Relaxed structures: Sn7Ge5Si2

In Sn7Ge5Si2, every Si atom was replaced by C or Pb. Each began in the structure of Sn7Ge5Si2, and the atoms and the lattice relaxed within its symmetry.

Sn7Ge5Si2 (Cm), relaxed in PBEsol (GPAW):
{"group": "Cm", "cell": {"a": 14.185, "b": 4.288, "c": 12.912, "beta": 95.95}, "sites": [["Ge", "2a", 0.0795, 0.5, 0.2658], ["Ge", "2a", 0.1354, 0, 0.5614], ["Ge", "2a", 0.1675, 0, 0.9711], ["Ge", "2a", 0.398, 0.5, 0.8487], ["Ge", "2a", 0.4724, 0, 0.1], ["Si", "2a", 0.0029, 0, 0.0088], ["Si", "2a", 0.2466, 0.5, 0.242], ["Sn", "2a", 0.0418, 0, 0.3739], ["Sn", "2a", 0.1076, 0.5, 0.6722], ["Sn", "2a", 0.214, 0.5, 0.8685], ["Sn", "2a", 0.2895, 0, 0.1416], ["Sn", "2a", 0.3164, 0, 0.5426], ["Sn", "2a", 0.3526, 0.5, 0.4171], ["Sn", "2a", 0.4257, 0, 0.7363]]}

Sn7Ge5C2 (Cm), relaxed in PBEsol (GPAW):
{"group": "Cm", "cell": {"a": 13.526, "b": 4.083, "c": 12.383, "beta": 96.21}, "sites": [["C", "2a", 0.2551, 0.5, 0.2348], ["C", "2a", 0.4934, 0.5, 0.0142], ["Ge", "2a", 0.1084, 0.5, 0.2467], ["Ge", "2a", 0.1313, 0, 0.5543], ["Ge", "2a", 0.138, 0, 0.9889], ["Ge", "2a", 0.4019, 0.5, 0.8764], ["Ge", "2a", 0.4768, 0, 0.0859], ["Sn", "2a", 0.0484, 0, 0.3531], ["Sn", "2a", 0.1111, 0.5, 0.6783], ["Sn", "2a", 0.2076, 0.5, 0.8892], ["Sn", "2a", 0.2857, 0, 0.1524], ["Sn", "2a", 0.3197, 0, 0.5384], ["Sn", "2a", 0.349, 0.5, 0.3894], ["Sn", "2a", 0.4235, 0, 0.7479]]}

Sn7Ge5Pb2 (Cm), relaxed in PBEsol (GPAW):
{"group": "Cm", "cell": {"a": 14.754, "b": 4.42, "c": 13.379, "beta": 96.16}, "sites": [["Ge", "2a", 0.0625, 0.5, 0.2817], ["Ge", "2a", 0.1364, 0, 0.5662], ["Ge", "2a", 0.1855, 0, 0.9559], ["Ge", "2a", 0.3969, 0.5, 0.8314], ["Ge", "2a", 0.4705, 0, 0.1157], ["Pb", "2a", 0.01, 0, 0.0076], ["Pb", "2a", 0.2401, 0.5, 0.2451], ["Sn", "2a", 0.0363, 0, 0.3882], ["Sn", "2a", 0.1058, 0.5, 0.6698], ["Sn", "2a", 0.2204, 0.5, 0.8546], ["Sn", "2a", 0.2922, 0, 0.1274], ["Sn", "2a", 0.3123, 0, 0.5458], ["Sn", "2a", 0.354, 0.5, 0.4322], ["Sn", "2a", 0.427, 0, 0.7283]]}
